Monoclinic Mo2SiGe3 from first principles

This crystal was modelled from Ti2SiGe3 (C2; itself made from TiGe2 by substitution) by replacing Ti by Mo.

Structure relaxed by r2SCAN in our DFT code. Relaxed separately: PBEsol (our DFT code).

Computing times, on virtual CPUs of a shared AMD EPYC server
Method | k-points | One run
r2SCAN (our DFT code) | 9×9×8 | 1.7 min on 1 CPU
PBEsol (our DFT code) | 9×9×8 | 54 s on 1 CPU
SCAN (VASP) | 9×9×8 | not given
HSE06 (our DFT code) | 7×7×7 | 80 s on 4 CPUs
One run is the wall time to compute the 6-atom cell from scratch, at fixed geometry with those k-points, plus any analysis of its bands, orbitals and charges, which differs between methods.

The plasma energy is the unscreened one, from the bands' slopes on the Fermi surface, which was sampled on a fine grid of its own, and not on the k-mesh. It is not the plasmon's energy, which is shifted by transitions between bands. Among metals that have been measured, Drude fits to optical data mostly come within 10% of such values for simple and noble metals. They are up to about 40% lower for transition metals and their compounds, and lower still for strongly correlated ones. The mean over directions is a root mean square. The product ρλ of resistivity and mean free path follows from the Fermi surface alone, which was sampled on a fine grid of its own, and not on the k-mesh. It assumes one mean free path λ for all electrons, and gives neither ρ nor λ by itself. The smaller it is, the less resistivity a thin film's or wire's surfaces add. As a guide to real films it is rough: among metals that have been measured, fits to resistivity against thickness match it for some, and are larger for most, at times tenfold. The mean over directions is a harmonic one.

data_Mo2SiGe3
_symmetry_space_group_name_H-M 'C2'
_symmetry_Int_Tables_number 5
_cell_length_a 4.743
_cell_length_b 8.568
_cell_length_c 4.957
_cell_angle_alpha 90
_cell_angle_beta 118.49
_cell_angle_gamma 90
loop_
_atom_site_label
_atom_site_fract_x
_atom_site_fract_y
_atom_site_fract_z
Si1 0 0.1619 0
Mo1 0 0.2466 0.5
Mo2 0 0.4991 0
Ge1 0 0.9146 0.5
Ge2 0 0.8368 0
Ge3 0 0.5908 0.5

Property | Method and value
Formation energy (eV/atom) | r2SCAN gives −0.067, PBEsol gives −0.219
Volume per atom (Å³) | r2SCAN gives 14.75, PBEsol gives 14.47
Drude plasma energy (mean over directions), in eV | r2SCAN gives 1.55, PBEsol gives 2.55
Resistivity times mean free path, ρλ (mean over directions), in 10⁻¹⁶ Ω m² | r2SCAN gives 71.9, PBEsol gives 29.0

It has no band gap in r2SCAN, and the states at the Fermi level are mainly Mo d. It has none in HSE06 either.

At 0 K, PBEsol finds an imaginary vibration in a supercell of 192 atoms, which may only come from too few k-points.